Ho3Tb5Ni2Tl2 (F-43m)

The starting structure is that of MgTb4Ir (F-43m), with the Tb on one of its sites replaced by Ho, Ir replaced by Ni, and Mg replaced by Tl.

Method
VASP relaxed the atoms and the lattice in PBE, with PBE PAW potentials (Ni_pv, Tb_3, Ho_3, Tl_d), a 520 eV cutoff, Gaussian smearing of 0.1 eV and 4×4×4 k-points along the computed cell's own vectors. The spins are collinear and spin–orbit coupling is left out, so no moment has an orbital part. An atom's moment is the part within a sphere round it, so the atoms' moments needn't add up to the cell's.

Computing times, on virtual CPUs of a shared server
Method | k-points | Work | Runs | Total CPU time
PBE (VASP) | 4×4×4 | 1 cell of 24 atoms, relaxed | 4 | 6.2 h
A total includes any relaxation, mostly from another method's geometry, and further runs for band edges, spin states, other properties or references, whose cells and meshes can differ.

The 4f electrons of Tb are frozen in the core, as in Tb³⁺, so no computed moment includes theirs. By Hund's rules the free ion has 9 μB, from spin and orbit together, and a crystal's field can lower that. The 4f electrons of Ho are frozen in the core, as in Ho³⁺, so no computed moment includes theirs. By Hund's rules the free ion has 10 μB, from spin and orbit together, and a crystal's field can lower that. The PBE formation energy is against the pure elements, each relaxed by the same method, and has no fitted corrections. In a test on known compounds, such values lay typically 0.05 eV per atom from measured enthalpies, and over 0.18 in one case of ten. It doesn't show whether the crystal is stable against other compounds.

Structure
The crystal is cubic (F-43m). Its 24-atom cell in JSON:
{"lattice_angstrom": [[0.0, 6.7965, 6.7965], [6.7965, 0.0, 6.7965], [6.7965, 6.7965, 0.0]], "species": ["Ni", "Ni", "Ni", "Ni", "Tb", "Tb", "Tb", "Tb", "Tb", "Tb", "Tb", "Tb", "Tb", "Tb", "Ho", "Ho", "Ho", "Ho", "Ho", "Ho", "Tl", "Tl", "Tl", "Tl"], "fractional": [[0.6422, 0.6422, 0.0734], [0.6422, 0.6422, 0.6422], [0.6422, 0.0734, 0.6422], [0.0734, 0.6422, 0.6422], [0.4385, 0.0615, 0.4385], [0.4549, 0.8484, 0.8484], [0.8484, 0.4549, 0.8484], [0.4385, 0.0615, 0.0615], [0.0615, 0.4385, 0.0615], [0.0615, 0.4385, 0.4385], [0.0615, 0.0615, 0.4385], [0.4385, 0.4385, 0.0615], [0.8484, 0.8484, 0.4549], [0.8484, 0.8484, 0.8484], [0.3138, 0.3138, 0.6862], [0.6862, 0.6862, 0.3138], [0.3138, 0.6862, 0.3138], [0.6862, 0.3138, 0.3138], [0.6862, 0.3138, 0.6862], [0.3138, 0.6862, 0.6862], [0.0852, 0.0852, 0.7445], [0.0852, 0.0852, 0.0852], [0.0852, 0.7445, 0.0852], [0.7445, 0.0852, 0.0852]]}

Spin moments in μB, without the 4f electrons of Tb and Ho, in the same order of atoms:
PBE: 0.00 0.00 0.00 0.00 0.00 0.00 0.00 0.00 0.00 0.00 0.00 0.00 0.00 0.00 0.00 0.00 0.00 0.00 0.00 0.00 0.00 0.00 0.00 0.00

Results
Net spin moment of the 24-atom cell, without the 4f electrons of Tb and Ho: PBE gives 0.00 μB
Formation energy: PBE gives −0.312 eV/atom
Volume: PBE gives 26.16 Å³ per atom

In PBE the state given has no atom with a moment of 0.1 μB or more, and no gap or one of under 0.1 eV. Its spins started with sizes of 1.5 μB on Ni. The crystal was first relaxed from a start with parallel spins, and two other patterns of signs were then tried at that geometry. Both ended with much the same moments as the first. An order that wasn't tried may lie lower. The relaxation kept the symmetry of the atoms and their starting spins. Any distortions of under 0.02 Å were then averaged out.